Relaxed structures: H4FeO2Cl2

One point defect at a time was put into H4FeO2Cl2: O vacancy; Li interstitial. The perfect cell has 36 atoms. Its lattice was held, and the atoms relaxed.

A neutral O vacancy in H4FeO2Cl2 (C2/m), 36-atom cell, spin-polarized, relaxed in PBE (VASP):
35
Lattice="7.9539 0 -0.202 0 -8.4007 0 -2.2389 4.2003 -7.1391" pbc="T T T"
H 2.012 -1.921 -6.967
H -1.595 -1.624 -6.67
H -1.605 1.485 -6.659
H 2.35 2.689 -6.727
Cl 3.655 -4.227 -5.911
Cl -0.284 -0.096 -5.838
Cl 3.019 -0.026 -5.078
Cl -0.965 -4.262 -4.95
H 4.239 -1.635 -4.252
H 4.222 1.523 -4.226
H 0.265 -5.824 -4.136
H 0.268 -2.68 -4.144
Fe 4.823 -4.255 -3.763
O 4.824 -6.296 -3.697
O 4.839 -2.211 -3.717
O 0.89 -2.096 -3.644
Fe 0.892 -0.055 -3.579
O 0.876 1.989 -3.624
H 5.45 -1.624 -3.206
H 5.447 1.521 -3.197
H 1.476 -5.835 -3.089
H 1.493 -2.677 -3.115
Cl 6.68 -0.062 -2.391
Cl 2.696 -4.226 -2.263
Cl 5.999 -4.296 -1.503
Cl 2.06 -0.026 -1.43
H 7.31 -5.824 -0.671
H 7.32 -2.715 -0.682
H 3.365 -1.511 -0.614
H 3.703 -6.121 -0.374
Fe 3.977 -4.137 -0.101
O 3.977 -2.095 -0.101
O 0 -6.402 0
O 0 -2.136 0
Fe 0 -0.064 0
